Relaxed structures: H3CdSI3

In H3CdSI3, every I atom was replaced by Cl or Br. Each began in the structure of H3CdSI3, and the atoms and the lattice relaxed within its symmetry.

H3CdSI3 (P1), relaxed in r2SCAN+D3(BJ) (VASP):
8
Lattice="4.6457 0.1218 0.192 -0.2264 6.9218 0.7089 -0.2767 -1.9266 6.9833" pbc="T T T"
I 4.285 0.516 2.709
H 1.752 2.023 3.42
S 1.792 3.283 3.945
H 0.777 3.005 4.876
H 2.741 2.964 4.928
I 1.867 -0.845 5.596
I 4.032 2.431 6.878
Cd 3.938 5.13 7.711

H3CdSCl3 (started in Pm), unstable to distortion according to a learned potential, relaxed in r2SCAN+D3(BJ) (VASP):
8
Lattice="5.1636 0.1441 0.2382 -0.1904 5.2371 0.9577 -0.2055 -1.0229 5.0543" pbc="T T T"
H 2.153 1.57 2.339
Cl 4.779 0.26 2.445
S 2.095 2.813 2.878
H 1.056 2.503 3.731
H 3.066 2.557 3.823
Cl 2.1 -0.375 4.763
Cd 4.678 -0.35 4.982
Cl 4.585 2.307 5.373

H3CdSCl3 (started in Pm), unstable to distortion according to a learned potential, relaxed in LDA (SIESTA) (doubtful: it relaxed to a cell whose proportions differ from the given one's by over 8%):
8
Lattice="4.9824 0.1367 0.2311 -0.1973 5.4037 0.9807 -0.1912 -0.9891 4.7601" pbc="T T T"
H 2.091 1.929 1.743
Cl 4.597 0.439 2.524
S 2.019 3.016 2.71
H 0.964 2.45 3.49
H 3.026 2.502 3.582
Cd 4.522 -0.665 4.793
Cl 2.007 -0.077 4.817
Cl 4.423 2.334 5.183

H3CdSBr3 (P1), relaxed in LDA (SIESTA):
8
Lattice="4.3538 0.0757 0.1446 -0.27 5.9076 0.8637 -0.2922 -1.4163 6.2153" pbc="T T T"
Br 4.098 0.332 2.595
H 1.225 1.73 2.961
S 1.628 3.015 3.489
H 2.576 2.505 4.449
H 0.63 2.849 4.535
Br 1.812 -0.468 5.049
Br 3.782 2.209 6.219
Cd 3.967 -1.245 6.303

H3CdSBr3 (P1), held on the lattice of H3CdSI3, relaxed in rev-vdW-DF2 (VASP):
8
Lattice="4.6228 0.1091 0.1668 -0.249 6.9531 0.7094 -0.3049 -1.9281 6.9162" pbc="T T T"
Br 4.335 0.79 2.5
H 1.05 2.177 3.202
S 1.917 2.901 4.056
H 2.351 1.737 4.636
H 0.926 3.052 5.075
Br 2.019 -0.545 5.689
Cd -0.299 -1.58 6.698
Br 4.158 2.968 6.857

H3CdSBr3 (P1), held on the lattice of H3CdSI3, relaxed in r2SCAN+D3(BJ) (VASP):
8
Lattice="4.6486 0.1247 0.2053 -0.2203 6.9035 0.7229 -0.2587 -1.908 6.9895" pbc="T T T"
Br 4.425 0.738 2.583
H 1.1 2.101 3.255
S 1.943 2.872 4.072
H 2.429 1.764 4.681
H 0.965 3.034 5.087
Br 2.07 -0.473 5.928
Br 4.218 3.026 6.878
Cd 4.387 -1.42 7.013
